Tetragonal LaSc2O4I from first principles

This crystal was derived from LaBi2O4I (P4/mmm) by replacing Bi by Sc.

We optimised the atoms and lattice with plane-wave r2SCAN in our DFT code, keeping the symmetry. For comparison we relaxed it with the hybrid HSE06 (our DFT code) and PBEsol (our DFT code).

Computing times, on virtual CPUs of a shared AMD EPYC server
Method | k-points | One run
r2SCAN (our DFT code) | 9×9×4 | 48 s on 1 CPU
r2SCAN (VASP) | 9×9×4 | not given
PBEsol (our DFT code) | 9×9×4 | 26 s on 1 CPU
SCAN (VASP) | 9×9×4 | not given
r2SCAN-L (VASP) | 9×9×4 | not given
HSE06 (our DFT code) | 9×9×4 | 34 s on 6 CPUs
One run is the wall time to compute the 8-atom cell from scratch, at fixed geometry with those k-points, plus any analysis of its bands, orbitals and charges, which differs between methods.

A machine-learned potential finds that this structure, once disturbed, distorts and gains at least 49 meV per atom. Spin-orbit coupling is left out of the properties listed below, though the crystal holds I. The formation energy's elemental references include the I2 molecule.

The crystal is tetragonal, P4/mmm (No. 123), with a = 3.864 Å, c = 9.236 Å. Its sites are O 4i (0, 1/2, 0.167); I 1b (0, 0, 1/2); La 1a (0, 0, 0); Sc 2h (1/2, 1/2, 0.247). La has 8 O at 2.47 Å; Sc has 4 I at 3.60 and 4 O at 2.07 Å.

At 0 K, PBEsol finds it unstable against strain.

Property | Method and value
Band gap (eV) | r2SCAN gives 1.96, HSE06 gives 2.50, PBEsol gives 1.57
Formation energy (eV/atom) | r2SCAN gives −3.299, HSE06 gives −3.170, PBEsol gives −3.112
Volume per atom (Å³) | r2SCAN gives 17.24, HSE06 gives 17.23, PBEsol gives 16.67
Harmonic-mean electron mass (m_e) | r2SCAN gives 0.758, HSE06 gives 0.696, PBEsol gives 0.737
Harmonic-mean hole mass (m_e) | r2SCAN gives 0.60, HSE06 gives 0.57, PBEsol gives 0.55
Highest TO phonon at Γ (cm⁻¹) | HSE06 gives 565, PBEsol gives 545

In r2SCAN the gap is indirect; the valence edge is mainly I p; the conduction edge is mainly Sc d.